Relaxed structures from a DFT study of interstitial P in GeSe2 (I-42d)

They can include metastable forms and reference structures, such as a clean host or a free molecule. Learned potentials proposed many of the starting structures, and made any amorphous part.

A periodic cell (Ge32PSe64, charge +1), relaxed in r2SCAN+rVV10:
97
Lattice="0 -11.5864 -9.6418 -11.5864 0 -9.6418 11.5864 0 -9.6418" pbc="T T T"
Se -1.494 -10.068 -25.289
Ge 2.865 -8.681 -24.071
Se -4.367 -10.166 -22.86
Se 1.428 -10.157 -22.924
Se -1.475 -7.263 -22.902
Ge 2.887 -5.787 -21.68
Se -7.108 -10.167 -20.644
Se -1.445 -10.144 -20.479
Se 4.323 -10.142 -20.502
Se 1.45 -7.251 -20.498
Se -4.327 -7.211 -20.479
Se -1.426 -4.369 -20.503
Ge 0.008 -11.584 -19.277
Ge 5.766 -11.578 -19.284
Ge -0.002 -5.824 -19.289
Ge 5.783 -5.811 -19.27
Ge -5.719 -5.731 -19.269
Ge -0.152 -0.235 -19.309
Se -8.61 -10.091 -18.069
Se -4.332 -10.135 -18.072
Se 1.449 -10.14 -18.074
Se 7.208 -10.14 -18.072
Se -1.442 -7.257 -18.077
Se 4.331 -7.254 -18.076
Se -7.164 -7.168 -18.056
Se 1.428 -4.378 -18.07
Se -4.296 -4.259 -18.083
Se -1.571 -1.642 -18.073
P -10.672 -10.193 -17.997
Ge 0.004 -8.698 -16.871
Ge 5.761 -8.702 -16.863
Ge -5.72 -8.632 -16.862
Ge 11.421 -8.497 -16.81
Ge -0.038 -2.983 -16.846
Se -1.449 -10.134 -15.667
Se -10.075 -7.225 -15.732
Se -4.29 -7.212 -15.653
Se -7.231 -4.333 -15.675
Se 4.347 -4.341 -15.678
Se 1.397 -1.495 -15.679
Se 4.32 -10.14 -15.646
Se 1.432 -7.255 -15.647
Se 7.187 -7.252 -15.642
Se -1.461 -4.393 -15.592
Se -4.354 -1.452 -15.627
Se -7.117 -10.106 -15.529
Ge -8.691 -2.912 -14.464
Ge 2.897 -2.903 -14.477
Ge -2.865 -8.683 -14.448
Ge 2.88 -8.691 -14.446
Ge 8.615 -8.679 -14.416
Ge -2.906 -2.906 -14.442
Se -4.349 -10.104 -13.262
Se -7.266 -7.234 -13.259
Se -10.133 -4.348 -13.255
Se 7.258 -4.341 -13.253
Se -1.45 -1.435 -13.28
Se 4.323 -1.426 -13.295
Se 1.426 -10.126 -13.22
Se -1.443 -7.261 -13.205
Se 4.33 -7.264 -13.226
Se -4.346 -4.348 -13.236
Se 1.479 -4.35 -13.242
Se -7.265 -1.461 -13.243
Ge 8.702 -5.789 -12.059
Ge 2.883 -0.005 -12.058
Ge 8.638 -0.012 -12.076
Ge -2.903 -5.796 -12.04
Ge 2.914 -5.795 -12.021
Ge -2.873 -0.005 -12.045
Se -1.454 -4.322 -10.88
Se 1.44 -1.442 -10.855
Se 7.196 -1.438 -10.865
Se -1.458 -10.229 -10.827
Se -4.358 -7.238 -10.85
Se 1.43 -7.212 -10.814
Se -7.25 -4.359 -10.825
Se 4.358 -4.344 -10.828
Se -10.046 -1.479 -10.753
Se -4.294 -1.469 -10.833
Ge -0.013 -5.734 -9.647
Ge -5.732 -0.044 -9.638
Se -1.548 -7.09 -8.44
Se -4.323 -4.408 -8.424
Se 1.441 -4.324 -8.43
Se -7.173 -1.512 -8.448
Se -1.433 -1.439 -8.427
Se 4.341 -1.44 -8.425
Ge -5.736 -2.942 -7.225
Ge 0.005 -2.878 -7.217
Ge 5.798 -2.873 -7.224
Se -1.431 -4.329 -6.013
Se -4.325 -1.473 -6.025
Se 1.457 -1.451 -6.008
Ge -2.88 -2.903 -4.811
Se -1.465 -1.43 -3.61
Ge 2.869 -0.01 -2.429

A periodic cell (Ge16PSe32, charge +1), relaxed in r2SCAN+rVV10:
49
Lattice="-11.5864 0 0 0 -11.5864 0 -5.7932 -5.7932 9.6418" pbc="T T T"
Ge -11.568 -5.776 0.035
Ge -5.864 -0.048 0.075
Se -4.322 -10.179 1.108
Se -10.126 -10.146 1.149
Se -7.212 -7.248 1.121
Se -1.408 -7.261 1.217
Se -10.15 -4.314 1.243
Se -1.444 -1.419 1.207
Se -4.438 -4.278 1.281
Se -7.313 -1.508 1.251
Ge -5.74 -8.697 2.292
Ge -11.544 -8.703 2.389
Ge -11.605 -2.867 2.441
Ge -5.893 -2.915 2.538
Se -7.146 -10.231 3.427
Se -9.882 -7.301 3.39
Se -4.283 -7.278 3.49
Se -10.157 -12.956 3.58
Se -12.938 -10.153 3.638
Se -13.037 -4.336 3.619
Se -4.398 -13.055 3.668
Se -7.397 -4.316 3.794
Ge -8.525 -8.801 4.686
Ge -2.931 -8.76 4.741
Ge -2.904 -2.902 4.829
Ge -8.808 -14.353 4.936
Se -4.362 -10.205 5.941
Se -13.075 -13.021 6.029
Se -7.242 -12.939 6.034
Se -10.049 -10.054 5.984
Se -6.843 -7.669 5.983
Se -13.128 -7.284 5.965
Se -4.358 -4.348 6.026
P -10.335 -6.012 6.211
Se -10.421 -15.333 6.473
Ge -8.187 -6.128 7.039
Ge -14.5 -11.567 7.223
Ge -14.53 -5.829 7.199
Ge -8.645 -11.484 7.263
Se -7.21 -16.019 8.307
Se -10.219 -7.204 8.343
Se -13.065 -16.011 8.444
Se -15.939 -12.996 8.441
Se -13.061 -10.083 8.387
Se -15.923 -7.285 8.435
Se -10.09 -12.884 8.501
Se -7.231 -10.093 8.544
Ge -11.623 -11.49 9.636
Ge -17.352 -5.816 9.63

A periodic cell (Ge16PSe32, charge +1), relaxed in r2SCAN+rVV10:
49
Lattice="-11.5864 0 0 0 -11.5864 0 -5.7932 -5.7932 9.6418" pbc="T T T"
Ge -11.012 -5.963 0.01
Ge -5.827 -11.586 0.08
Ge -5.855 -5.831 0.135
Se -1.284 -7.112 0.965
Se -1.46 -1.533 1.107
Se -10.24 -10.218 1.213
Se -9.914 -4.267 1.232
Se -7.283 -1.46 1.247
Se -4.375 -10.127 1.26
Se -4.404 -4.388 1.311
Se -7.248 -7.247 1.414
Ge -11.69 -8.684 2.308
Ge -11.574 -2.967 2.311
Ge -5.803 -8.726 2.535
Ge -5.839 -2.878 2.475
Se -10.17 -13.097 3.529
Se -13.212 -10.058 3.508
Se -10.229 -7.27 3.513
Se -13.035 -4.405 3.5
Se -4.299 -13.049 3.586
Se -7.291 -10.168 3.691
Se -4.417 -7.24 3.773
Se -7.189 -4.302 3.788
Ge -14.412 -2.926 4.734
Ge -8.84 -8.717 4.767
Ge -8.834 -2.945 4.848
Ge -14.453 -8.585 4.907
Se -12.903 -13.022 5.816
Se -10.478 -10.125 5.761
Se -7.403 -7.288 5.988
Se -10.281 -4.433 5.993
Se -4.265 -4.315 5.992
Se -7.482 -12.977 6.098
Se -4.299 -10.363 6.064
Se -12.961 -7.232 6.105
Ge -9.123 -11.519 7.078
Ge -8.795 -5.808 7.216
Ge -14.445 -5.747 7.239
Ge -14.295 -11.81 7.263
P -6.112 -11.085 7.624
Se -7.296 -15.951 8.362
Se -7.81 -9.964 8.438
Se -15.94 -7.206 8.354
Se -13.027 -15.931 8.503
Se -10.259 -13.035 8.476
Se -13.019 -10.217 8.452
Se -10.19 -7.225 8.498
Se -15.427 -13.374 8.614
Ge -5.861 -5.821 9.562

A periodic cell (Ge16PSe32, charge -2, atomic moments summing to 0.6 μB), relaxed in r2SCAN+rVV10:
49
Lattice="-11.5864 0 0 0 -11.5864 0 -5.7932 -5.7932 9.6418" pbc="T T T"
Ge -5.797 -11.559 0.029
Ge -11.533 -5.877 0.068
Se -4.384 -4.421 1.039
Se -10.067 -4.226 0.975
Se -1.477 -1.304 1.158
Se -4.335 -10.222 1.321
Se -10.173 -10.149 1.25
Se -7.093 -7.324 1.306
Se -7.198 -1.455 1.253
Se -1.389 -7.183 1.446
Ge -5.747 -3.019 2.317
Ge -11.608 -2.823 2.302
Ge -11.581 -8.752 2.551
Ge -5.724 -8.741 2.58
Se -4.349 -13.099 3.515
Se -7.254 -4.391 3.543
Se -13.079 -4.275 3.49
Se -10.14 -13.004 3.605
Se -7.271 -10.199 3.67
Se -10.075 -7.336 3.723
Se -12.973 -10.184 3.779
Se -4.248 -7.475 3.902
Ge -8.672 -2.897 4.722
Ge -2.898 -2.903 4.765
Ge -8.663 -8.787 4.955
Ge -14.3 -8.858 5.309
Se -13.049 -6.642 5.588
Se -7.172 -13.075 5.882
Se -4.425 -10.484 5.905
Se -10.101 -4.389 5.898
Se -13.071 -13.093 6.068
Se -7.233 -7.292 6.13
Se -4.372 -4.198 6.098
Se -10.089 -10.251 6.182
Ge -8.69 -5.756 7.221
Ge -14.424 -5.642 7.192
Ge -14.715 -11.868 7.293
Ge -8.607 -11.783 7.264
Se -13.125 -8.926 7.593
Se -7.259 -15.847 8.377
Se -10.159 -7.18 8.407
Se -15.83 -7.143 8.411
Se -16.159 -13.315 8.494
Se -9.806 -13.332 8.521
Se -7.206 -10.29 8.468
Se -13.033 -15.843 8.557
P -13.66 -10.613 8.92
Ge -11.568 -11.782 9.399
Ge -5.802 -17.314 9.563

A periodic cell (Ge16PSe32, atomic moments summing to 0.6 μB), relaxed in r2SCAN+rVV10:
49
Lattice="-11.5864 0 0 0 -11.5864 0 -5.7932 -5.7932 9.6418" pbc="T T T"
Ge -5.817 -11.586 0.009
Ge -5.88 -5.801 0.061
P -10.509 -3.972 0.675
Se -10.23 -10.096 1.147
Se -4.336 -10.206 1.233
Se -7.242 -7.352 1.238
Se -1.542 -7.215 1.173
Se -4.374 -4.357 1.215
Se -7.248 -1.459 1.222
Se -1.62 -1.21 1.171
Se -9.236 -4.941 2.116
Ge -11.769 -2.776 2.223
Ge -5.773 -8.751 2.423
Ge -11.709 -8.701 2.356
Ge -5.712 -2.812 2.415
Se -10.158 -13.067 3.436
Se -13.077 -4.265 3.524
Se -4.256 -12.947 3.585
Se -7.277 -10.153 3.615
Se -13.136 -10.135 3.597
Se -4.374 -7.27 3.635
Se -10.313 -7.312 3.688
Se -6.896 -4.199 3.934
Ge -8.766 -2.909 4.718
Ge -14.459 -14.428 4.811
Ge -8.756 -8.732 4.807
Ge -2.931 -8.683 4.864
Se -10.29 -10.158 5.925
Se -10.22 -4.357 5.91
Se -7.42 -13.018 5.987
Se -4.378 -10.146 6.05
Se -7.33 -7.233 5.979
Se -4.303 -4.31 6.006
Se -13.032 -13.029 6.078
Se -13.052 -7.259 6.064
Ge -14.523 -11.597 7.249
Ge -8.896 -11.61 7.17
Ge -14.47 -5.751 7.22
Ge -8.765 -5.754 7.157
Se -7.295 -15.864 8.286
Se -7.429 -10.171 8.314
Se -15.996 -13.033 8.423
Se -15.991 -7.161 8.391
Se -10.191 -7.2 8.381
Se -13.055 -15.921 8.467
Se -10.25 -13.044 8.478
Se -13.089 -10.154 8.463
Ge -5.941 -11.576 9.508
Ge -5.89 -17.294 9.553

A periodic cell (Ge32PSe64, atomic moments summing to 0.6 μB), relaxed in r2SCAN+rVV10:
97
Lattice="0 -11.5864 -9.6418 -11.5864 0 -9.6418 11.5864 0 -9.6418" pbc="T T T"
Se -1.438 -10.111 -25.315
Ge -2.88 -8.695 -24.092
Se -4.331 -10.141 -22.902
Se 1.432 -10.097 -22.889
Se -1.472 -7.241 -22.878
Ge 2.883 -11.546 -21.703
Ge 2.885 -5.79 -21.683
Se -7.247 -10.138 -20.49
Se -1.456 -10.146 -20.488
Se 4.314 -10.123 -20.456
Se -4.409 -7.229 -20.542
Se 1.417 -7.22 -20.5
Se -1.552 -4.354 -20.549
Ge -0.064 -5.76 -19.359
Ge -5.802 -11.577 -19.291
Ge 0.007 -11.584 -19.3
Ge 5.774 -5.799 -19.245
P 1.15 -3.954 -18.533
Se 7.275 -10.233 -18.084
Se -10.165 -10.078 -18.11
Se -4.387 -10.111 -18.087
Se 1.424 -10.118 -18.086
Se 4.412 -7.366 -18.091
Se -7.268 -7.21 -18.097
Se -1.463 -7.202 -18.078
Se -4.374 -4.34 -18.108
Se -1.569 -1.231 -18.059
Se 2.364 -4.993 -17.079
Ge -0.141 -2.788 -16.989
Ge 5.866 -8.767 -16.888
Ge -5.836 -8.662 -16.889
Ge -0.076 -8.729 -16.904
Se 1.449 -1.463 -15.77
Se 4.348 -10.156 -15.696
Se -7.274 -10.105 -15.68
Se -1.548 -10.141 -15.705
Se 7.245 -7.285 -15.669
Se -10.155 -7.214 -15.654
Se -4.384 -7.226 -15.69
Se -7.252 -4.333 -15.669
Se -1.469 -4.297 -15.725
Se -4.357 -1.465 -15.675
Se 1.271 -7.347 -15.519
Se 4.691 -4.185 -15.367
Ge -8.711 -8.666 -14.461
Ge -2.947 -8.668 -14.478
Ge 2.921 -8.716 -14.479
Ge -8.687 -2.891 -14.452
Ge -2.906 -2.898 -14.468
Ge 2.868 -2.868 -14.5
Se -4.378 -10.109 -13.26
Se 1.476 -10.136 -13.265
Se -7.263 -7.232 -13.253
Se -1.5 -7.209 -13.293
Se 4.319 -7.212 -13.3
Se -4.354 -4.327 -13.252
Se 1.444 -4.331 -13.289
Se 7.226 -4.327 -13.328
Se -1.461 -1.438 -13.28
Se 4.291 -1.402 -13.277
Se -10.132 -4.325 -13.238
Se -7.254 -1.458 -13.228
Ge -2.922 -11.556 -12.073
Ge 2.875 -5.773 -12.077
Ge 8.626 -5.792 -12.102
Ge -2.894 -0.002 -12.056
Ge 2.893 -11.579 -12.046
Ge -2.924 -5.783 -12.048
Se -1.465 -10.085 -10.919
Se 1.433 -7.217 -10.877
Se -1.446 -4.344 -10.874
Se 4.331 -4.334 -10.886
Se 1.448 -1.421 -10.872
Se 7.212 -1.43 -10.904
Se -4.359 -7.216 -10.826
Se -7.25 -4.364 -10.826
Se -10.157 -1.393 -10.811
Se -4.344 -1.431 -10.839
Ge -0.048 -11.507 -9.661
Ge -0.005 -5.776 -9.657
Ge 5.765 -5.778 -9.672
Ge 5.776 -0.01 -9.666
Se 1.446 -4.33 -8.463
Se 4.343 -1.46 -8.456
Se -1.447 -7.207 -8.435
Se -4.344 -4.354 -8.419
Se -7.222 -1.449 -8.416
Se -1.421 -1.438 -8.441
Ge -0.004 -8.651 -7.23
Ge 0.019 -2.888 -7.237
Ge 5.782 -2.902 -7.243
Ge -5.69 -2.805 -7.227
Se -4.211 -1.363 -6.081
Se -1.423 -4.319 -6.02
Se 1.46 -1.45 -6.023
Ge -2.871 -2.867 -4.829
Se -1.455 -1.423 -3.596

A periodic cell (Ge32PSe64, atomic moments summing to 0.5 μB), relaxed in r2SCAN+rVV10:
97
Lattice="0 -11.5864 -9.6418 -11.5864 0 -9.6418 11.5864 0 -9.6418" pbc="T T T"
Ge 0.067 -8.711 -26.402
Se -1.447 -10.157 -25.282
Ge -2.899 -8.724 -24.078
Ge 2.886 -9.111 -23.977
Se 1.324 -10.575 -22.952
Se -4.337 -10.177 -22.886
Se -1.46 -7.274 -22.875
P 4.051 -8.197 -22.206
Ge -8.668 -11.558 -21.677
Ge -2.905 -5.818 -21.685
Se 1.677 -7.103 -20.681
Se -1.466 -10.2 -20.467
Se -7.216 -10.148 -20.454
Se -4.353 -7.262 -20.48
Se -1.437 -4.382 -20.512
Se 4.22 -10.359 -20.399
Ge 0.085 -5.822 -19.391
Ge -11.554 -11.568 -19.243
Ge -5.802 -5.843 -19.247
Se -1.382 -7.254 -18.183
Se -4.337 -10.122 -18.094
Se 1.426 -10.131 -18.129
Se 7.25 -10.116 -18.113
Se 4.357 -7.257 -18.104
Se -4.33 -4.401 -18.067
Se 1.466 -4.376 -18.119
Se -1.407 -1.466 -18.084
Se -10.115 -10.152 -18.014
Se -7.252 -7.259 -18.016
Ge -0.003 -8.693 -16.905
Ge 5.798 -8.691 -16.886
Ge 0.013 -2.962 -16.91
Ge -5.716 -2.891 -16.882
Ge -5.833 -8.766 -16.846
Ge 5.818 -2.919 -16.825
Se -7.221 -10.337 -15.761
Se -7.364 -4.197 -15.806
Se -1.457 -10.115 -15.677
Se 4.34 -10.131 -15.698
Se -4.391 -7.295 -15.656
Se 1.438 -7.263 -15.682
Se -1.448 -4.374 -15.692
Se 4.363 -4.397 -15.676
Se 1.46 -1.551 -15.685
Se -4.292 -1.461 -15.657
Se 7.239 -7.277 -15.639
Se -9.998 -7.428 -15.46
Ge 2.896 -8.696 -14.48
Ge 2.892 -2.996 -14.464
Ge -2.842 -2.909 -14.46
Ge -2.91 -8.699 -14.45
Ge 8.696 -2.894 -14.415
Se -7.14 -6.305 -13.688
Se 1.47 -10.139 -13.258
Se -1.477 -7.246 -13.253
Se -4.321 -4.328 -13.279
Se -7.219 -1.365 -13.299
Se -4.329 -10.152 -13.222
Se 4.324 -7.265 -13.245
Se 1.446 -4.412 -13.24
Se 7.251 -4.353 -13.231
Se -10.17 -4.038 -13.226
Se 4.325 -1.603 -13.194
Se -1.418 -1.467 -13.241
Ge -2.925 -5.805 -12.051
Ge -8.61 -5.359 -12.055
Ge -2.857 -11.578 -12.031
Ge 2.879 -5.845 -12.013
Ge 2.803 -0.262 -11.986
Ge -2.897 -0.045 -12.049
Se -4.424 -7.199 -10.861
Se -4.37 -1.475 -10.866
Se 7.299 -1.463 -10.853
Se -1.429 -10.138 -10.806
Se 1.423 -7.272 -10.804
Se -1.471 -4.401 -10.807
Se 4.327 -4.409 -10.804
Se -10.115 -1.41 -10.828
Se 1.371 -1.621 -10.691
Se -7.227 -4.114 -10.59
Ge -0.022 -5.838 -9.587
Ge -5.804 -5.734 -9.604
Ge -0.033 -0.05 -9.607
Ge 5.858 -0.06 -9.622
Ge -5.763 -0.015 -9.626
Se -4.312 -4.378 -8.356
Se 1.419 -4.419 -8.356
Se -1.487 -1.474 -8.393
Se 4.422 -1.471 -8.427
Se -7.188 -1.447 -8.386
Se -1.407 -7.282 -8.322
Ge -0.015 -2.906 -7.212
Se 1.392 -1.339 -6.126
Se -1.428 -4.331 -5.957
Se -4.37 -1.464 -5.947
Ge 2.868 -2.706 -4.89
Se -1.432 -1.426 -3.616

A periodic cell (Ge16PSe32, charge +1), relaxed in HSE06:
49
Lattice="-11.5864 0 0 0 -11.5864 0 -5.7932 -5.7932 9.6418" pbc="T T T"
Ge -5.823 -11.582 0.009
Ge -11.449 -5.859 0.137
Se -4.144 -4.274 1.033
Se -1.497 -1.494 0.988
Se -10.225 -10.181 1.149
Se -7.087 -7.298 1.085
Se -4.352 -10.198 1.22
Se -1.385 -7.169 1.339
Se -9.989 -4.016 1.328
Se -7.16 -1.498 1.263
Ge -5.541 -2.845 2.306
Ge -11.662 -8.83 2.438
Ge -5.744 -8.711 2.413
Ge -11.689 -2.634 2.473
P -8.892 -4.592 3.426
Se -6.686 -4.62 3.412
Se -4.218 -12.982 3.622
Se -13.133 -10.23 3.626
Se -7.227 -10.115 3.605
Se -10.241 -7.385 3.632
Se -4.313 -7.298 3.647
Se -12.969 -4.249 3.605
Se -10.486 -12.687 3.764
Ge -9.204 -14.328 4.838
Ge -8.662 -8.688 4.814
Ge -14.433 -14.448 4.862
Ge -14.479 -8.735 4.861
Se -7.343 -13.194 5.791
Se -13.04 -7.24 5.996
Se -7.344 -7.098 5.96
Se -4.296 -4.32 6.02
Se -4.297 -10.165 6.118
Se -13.026 -13.065 6.155
Se -9.972 -10.144 6.15
Se -10.387 -4.185 6.337
Ge -8.514 -11.667 7.217
Ge -14.489 -5.83 7.216
Ge -8.798 -5.701 7.214
Ge -14.423 -11.576 7.322
Se -7.257 -15.894 8.348
Se -16.007 -7.248 8.333
Se -7.007 -10.238 8.43
Se -10.172 -7.196 8.416
Se -13.154 -15.978 8.533
Se -9.996 -13.02 8.45
Se -12.951 -10.139 8.472
Se -15.761 -13.039 8.631
Ge -5.843 -5.781 9.513
Ge -11.438 -11.558 9.626

A periodic cell (Ge16PSe32, net moment 1 μB), relaxed in HSE06:
49
Lattice="-11.5864 0 0 0 -11.5864 0 -5.7932 -5.7932 9.6418" pbc="T T T"
Ge -5.816 -11.59 0.009
Ge -5.876 -5.803 0.06
P -10.517 -3.972 0.682
Se -10.243 -10.086 1.142
Se -4.357 -10.206 1.235
Se -7.226 -7.357 1.23
Se -1.519 -7.202 1.179
Se -4.393 -4.363 1.215
Se -7.227 -1.467 1.222
Se -1.591 -1.216 1.172
Se -9.26 -4.957 2.12
Ge -11.761 -2.777 2.231
Ge -11.707 -8.698 2.354
Ge -5.776 -8.748 2.429
Ge -5.715 -2.822 2.422
Se -10.156 -13.082 3.44
Se -13.067 -4.252 3.529
Se -4.247 -12.965 3.571
Se -13.14 -10.111 3.589
Se -7.28 -10.139 3.616
Se -4.382 -7.279 3.639
Se -10.325 -7.33 3.699
Se -6.904 -4.188 3.932
Ge -8.771 -2.914 4.718
Ge -14.457 -14.429 4.806
Ge -8.763 -8.737 4.804
Ge -2.932 -8.676 4.859
Se -10.275 -10.156 5.933
Se -10.205 -4.363 5.915
Se -7.438 -13.019 5.987
Se -4.358 -10.139 6.044
Se -7.357 -7.244 5.977
Se -4.284 -4.306 6.007
Se -13.05 -13.022 6.067
Se -13.069 -7.251 6.061
Ge -14.525 -11.594 7.242
Ge -8.888 -11.603 7.168
Ge -8.768 -5.758 7.159
Ge -14.47 -5.747 7.22
Se -7.296 -15.887 8.29
Se -7.419 -10.18 8.311
Se -16.006 -13.013 8.406
Se -10.186 -7.19 8.388
Se -15.987 -7.138 8.391
Se -13.051 -15.937 8.473
Se -10.245 -13.019 8.472
Se -13.093 -10.175 8.468
Ge -5.938 -11.571 9.506
Ge -5.885 -17.295 9.555

A periodic cell (Ge16PSe32, charge -1), relaxed in HSE06:
49
Lattice="-11.5864 0 0 0 -11.5864 0 -5.7932 -5.7932 9.6418" pbc="T T T"
Ge -0.149 -5.779 0.033
Ge -5.781 -11.606 0.118
P -10.529 -3.898 0.723
Se -10.305 -10.133 1.147
Se -4.356 -4.354 1.129
Se -1.659 -1.273 1.065
Se -7.223 -7.275 1.212
Se -1.594 -7.301 1.167
Se -4.341 -10.132 1.282
Se -7.206 -1.546 1.256
Se -8.893 -4.401 2.126
Ge -11.821 -2.735 2.258
Ge -11.734 -8.714 2.375
Ge -5.809 -8.691 2.446
Ge -5.699 -2.927 2.47
Se -4.206 -13.003 3.524
Se -10.225 -7.294 3.503
Se -13.123 -4.272 3.501
Se -10.444 -13.024 3.634
Se -7.292 -10.129 3.598
Se -13.13 -10.125 3.659
Se -4.405 -7.253 3.692
Se -6.69 -4.232 4.141
Ge -8.915 -3.134 4.367
Ge -14.449 -14.432 4.824
Ge -8.8 -8.711 4.755
Ge -2.952 -8.681 4.89
Se -7.564 -13.153 5.772
Se -10.264 -4.413 5.881
Se -10.25 -10.103 5.981
Se -7.382 -7.254 5.959
Se -13.072 -12.991 6.085
Se -4.398 -10.128 6.072
Se -13.055 -7.252 6.055
Se -4.233 -4.272 6.126
Ge -8.813 -11.66 7.066
Ge -8.802 -5.76 7.119
Ge -14.583 -11.611 7.273
Ge -14.407 -5.744 7.281
Se -7.276 -15.909 8.217
Se -7.36 -10.255 8.3
Se -10.242 -13.024 8.377
Se -13.107 -10.18 8.429
Se -15.927 -7.159 8.415
Se -10.175 -7.175 8.431
Se -16.025 -13.007 8.508
Se -12.999 -15.948 8.555
Ge -5.908 -5.75 9.517
Ge -11.628 -11.586 9.633

A periodic cell (Ge16PSe32, charge -2, net moment 1 μB), relaxed in HSE06:
49
Lattice="-11.5864 0 0 0 -11.5864 0 -5.7932 -5.7932 9.6418" pbc="T T T"
Ge -0.165 -5.762 0.042
Ge -5.779 -11.626 0.167
P -10.533 -3.898 0.726
Se -4.334 -4.324 1.046
Se -1.685 -1.296 1.001
Se -10.324 -10.126 1.114
Se -7.204 -7.266 1.219
Se -1.613 -7.31 1.159
Se -4.324 -10.127 1.297
Se -7.186 -1.57 1.317
Se -8.887 -4.41 2.073
Ge -11.833 -2.722 2.25
Ge -11.745 -8.718 2.361
Ge -5.793 -8.683 2.451
Ge -5.677 -3.002 2.499
Se -4.192 -13.031 3.513
Se -10.229 -7.289 3.474
Se -13.131 -4.293 3.475
Se -10.588 -12.943 3.632
Se -7.291 -10.116 3.588
Se -13.118 -10.12 3.681
Se -4.412 -7.25 3.732
Se -6.588 -4.366 4.102
Ge -8.881 -3.041 4.347
Ge -8.811 -8.704 4.743
Ge -14.445 -14.463 4.813
Ge -2.949 -8.682 4.907
Se -7.48 -13.066 5.841
Se -10.292 -4.372 5.899
Se -10.236 -10.119 5.967
Se -7.426 -7.249 5.975
Se -13.087 -13.011 6.091
Se -4.401 -10.149 6.061
Se -13.04 -7.263 6.074
Se -4.213 -4.32 6.119
Ge -8.765 -11.628 7.09
Ge -8.868 -5.733 7.106
Ge -14.596 -11.632 7.277
Ge -14.379 -5.743 7.31
Se -7.275 -15.921 8.174
Se -10.237 -13.01 8.347
Se -13.099 -10.195 8.397
Se -7.384 -10.195 8.368
Se -15.911 -7.159 8.431
Se -10.192 -7.179 8.448
Se -16.054 -13.006 8.511
Se -13.002 -15.958 8.617
Ge -5.931 -5.76 9.497
Ge -11.615 -11.584 9.619

A periodic cell (Ge16PSe32, charge -3), relaxed in HSE06:
49
Lattice="-11.5864 0 0 0 -11.5864 0 -5.7932 -5.7932 9.6418" pbc="T T T"
Ge -5.814 -11.551 0.036
Ge -11.45 -5.897 0.018
Se -9.88 -4.252 0.69
Se -4.407 -4.394 0.955
Se -10.189 -10.091 1.24
Se -6.996 -7.258 1.201
Se -4.363 -10.234 1.345
Se -7.2 -1.446 1.253
Se -1.515 -1.178 1.331
Se -1.262 -7.051 1.56
Ge -11.632 -2.908 2.215
Ge -5.752 -3.051 2.261
Ge -5.731 -8.683 2.537
Ge -11.543 -8.721 2.6
Se -4.426 -13.134 3.538
Se -7.287 -4.392 3.479
Se -13.179 -4.224 3.533
Se -10.219 -13.054 3.631
Se -7.245 -10.158 3.659
Se -12.964 -10.142 3.806
Se -10.058 -7.373 3.837
Se -4.212 -7.479 3.874
Ge -8.671 -2.878 4.668
Ge -2.961 -14.472 4.813
Ge -8.638 -8.837 5.024
Ge -14.318 -8.854 5.327
Se -13.098 -6.669 5.622
Se -7.158 -13.048 5.79
Se -4.444 -10.493 5.819
Se -10.063 -4.379 5.88
Se -13.121 -13.05 6.078
Se -7.253 -7.303 6.194
Se -4.413 -4.198 6.156
Se -10.041 -10.303 6.27
Ge -8.703 -5.743 7.241
Ge -14.46 -5.639 7.223
Ge -14.788 -11.86 7.258
Ge -8.535 -11.866 7.309
Se -13.258 -8.958 7.636
Se -7.256 -15.869 8.409
Se -16.219 -13.356 8.385
Se -10.188 -7.161 8.403
Se -7.152 -10.326 8.463
Se -15.834 -7.119 8.486
Se -13.057 -15.85 8.562
Se -9.535 -13.418 8.673
P -13.784 -10.671 8.954
Ge -11.474 -11.8 9.131
Ge -5.838 -17.318 9.641

A periodic cell (Ge16PSe32, charge -3), relaxed in HSE06:
49
Lattice="-11.5864 0 0 0 -11.5864 0 -5.7932 -5.7932 9.6418" pbc="T T T"
Ge -5.815 -11.541 0.084
Ge -11.525 -5.914 0.051
Se -4.436 -4.395 0.979
Se -10.093 -4.236 0.977
Se -1.43 -1.323 1.126
Se -10.157 -10.141 1.22
Se -7.122 -7.272 1.267
Se -7.218 -1.428 1.304
Se -4.355 -10.209 1.36
Se -1.357 -7.175 1.473
Ge -5.766 -3.019 2.299
Ge -11.616 -2.855 2.282
Ge -11.593 -8.797 2.552
Ge -5.735 -8.664 2.554
Se -13.113 -4.279 3.439
Se -4.377 -13.127 3.526
Se -7.262 -4.386 3.532
Se -10.179 -13.071 3.619
Se -7.234 -10.144 3.686
Se -10.095 -7.38 3.723
Se -12.989 -10.172 3.78
Se -4.286 -7.409 3.834
Ge -8.664 -2.916 4.746
Ge -2.888 -2.892 4.759
Ge -8.67 -8.79 4.966
Ge -14.339 -8.797 5.355
Se -12.848 -6.582 5.682
Se -7.168 -13.021 5.821
Se -4.465 -10.572 5.87
Se -10.119 -4.416 5.884
Se -13.072 -13.091 6.052
Se -4.298 -4.214 6.108
Se -10.084 -10.254 6.199
Se -7.273 -7.287 6.157
Ge -8.721 -5.757 7.245
Ge -14.311 -5.635 7.184
Ge -14.74 -11.871 7.261
Ge -8.593 -11.791 7.26
Se -13.124 -8.937 7.667
Se -7.242 -15.873 8.371
Se -15.758 -7.128 8.384
Se -16.185 -13.343 8.457
Se -9.758 -13.349 8.512
Se -7.211 -10.322 8.489
Se -10.181 -7.158 8.46
Se -13.067 -15.831 8.657
P -13.705 -10.655 8.922
Ge -11.601 -11.776 9.341
Ge -5.746 -5.741 9.534
